Ga3B3N2P4 (Cm)

This crystal was built from Ga3Al3N2P4 (Cm; itself made from GaP by substitution) by replacing Al by B.

Structure relaxed by LDA in the program VASP. Relaxed separately: the machine-learned potential SevenNet-0.

Computing times, on virtual CPUs of a shared server
Method | k-points | One run
LDA (VASP) | 9×9×4 | 4.9 min on 2 CPUs
SevenNet-0 | n/a | under 1 s on 1 CPU
One run is the wall time to compute the 12-atom cell from scratch, at fixed geometry with those k-points, plus any analysis of its bands, orbitals and charges, which differs between methods.

The formation energy's elemental references include orthorhombic P.

data_Ga3B3N2P4
_symmetry_space_group_name_H-M 'Cm'
_symmetry_Int_Tables_number 8
_cell_length_a 12.225
_cell_length_b 3.25
_cell_length_c 7.933
_cell_angle_alpha 90
_cell_angle_beta 105.85
_cell_angle_gamma 90
loop_
_atom_site_label
_atom_site_fract_x
_atom_site_fract_y
_atom_site_fract_z
N1 0.8399 0 0.812
N2 0.1647 0 0.4764
B1 0.1184 0 0.2705
B2 0.394 0 0.2847
B3 0.0675 0 0.5743
P1 0.2392 0 0.1409
P2 0.5228 0 0.1803
P3 0.9123 0 0.4241
P4 0.5666 0 0.7164
Ga1 0.7263 0 0.941
Ga2 0.764 0 0.5584
Ga3 0.4322 0 0.8731

At 0 K, SevenNet-0 finds no imaginary vibration in a supercell of 24 atoms.

Property | LDA | SevenNet-0
Formation energy (eV/atom) | −0.417 | −0.272
Volume per atom (Å³) | 12.63 | 13.24
Bulk modulus (GPa) | n/a | 93

It has no band gap in LDA.